Relaxed structures: InGaMgO4

One point defect at a time was put into InGaMgO4: O vacancy (next to 3 In and 1 Mg); Mg vacancy; Ga vacancy. The perfect cell has 28 atoms. Its lattice was held, and the atoms relaxed.

A neutral O vacancy (next to 3 In and 1 Mg) in InGaMgO4 (R3m), 28-atom cell, relaxed in PBEsol (VASP):
{"group": "R3m", "cell": {"a": 6.691, "c": 25.303}, "sites": [["Ga", "3a", 0, 0, 0.2134], ["Ga", "9b", 0.0008, 0.5004, 0.2121], ["In", "3a", 0, 0, 0.9979], ["In", "9b", 0.169, 0.3381, 0.3327], ["Mg", "3a", 0, 0, 0.7875], ["Mg", "9b", 0.0018, 0.5009, 0.7845], ["O", "3a", 0, 0, 0.1357], ["O", "3a", 0, 0, 0.2896], ["O", "3a", 0, 0, 0.8743], ["O", "9b", 0.0024, 0.5012, 0.7058], ["O", "9b", 0.167, 0.334, 0.4672], ["O", "9b", 0.1672, 0.3343, 0.2085], ["O", "9b", 0.1674, 0.3348, 0.6213]]}

A neutral Mg vacancy in InGaMgO4 (R3m), 28-atom cell, spin-polarized, relaxed in PBEsol (VASP):
{"group": "R3m", "cell": {"a": 6.691, "c": 25.303}, "sites": [["Ga", "3a", 0, 0, 0.2132], ["Ga", "9b", 0.1675, 0.3349, 0.5455], ["In", "3a", 0, 0, 0.9965], ["In", "9b", 0.1668, 0.3336, 0.3316], ["Mg", "9b", 0.0086, 0.5043, 0.7824], ["O", "3a", 0, 0, 0.1355], ["O", "3a", 0, 0, 0.2897], ["O", "3a", 0, 0, 0.7032], ["O", "3a", 0, 0, 0.8773], ["O", "9b", 0.0023, 0.5012, 0.7047], ["O", "9b", 0.0028, 0.5014, 0.8777], ["O", "9b", 0.0265, 0.5133, 0.1366], ["O", "9b", 0.1669, 0.3338, 0.6216]]}

A neutral Ga vacancy in InGaMgO4 (R3m), 28-atom cell, spin-polarized, relaxed in PBEsol (VASP):
{"group": "R3m", "cell": {"a": 6.691, "c": 25.303}, "sites": [["Ga", "9b", 0.0018, 0.5009, 0.2137], ["In", "3a", 0, 0, 0.0001], ["In", "9b", 0.1673, 0.3346, 0.3316], ["Mg", "3a", 0, 0, 0.7856], ["Mg", "9b", 0.1678, 0.3356, 0.1202], ["O", "3a", 0, 0, 0.1193], ["O", "3a", 0, 0, 0.2919], ["O", "3a", 0, 0, 0.7063], ["O", "3a", 0, 0, 0.8757], ["O", "9b", 0.1672, 0.3345, 0.4673], ["O", "9b", 0.1676, 0.3352, 0.6235], ["O", "9b", 0.1681, 0.3361, 0.0399], ["O", "9b", 0.1734, 0.3467, 0.2068]]}
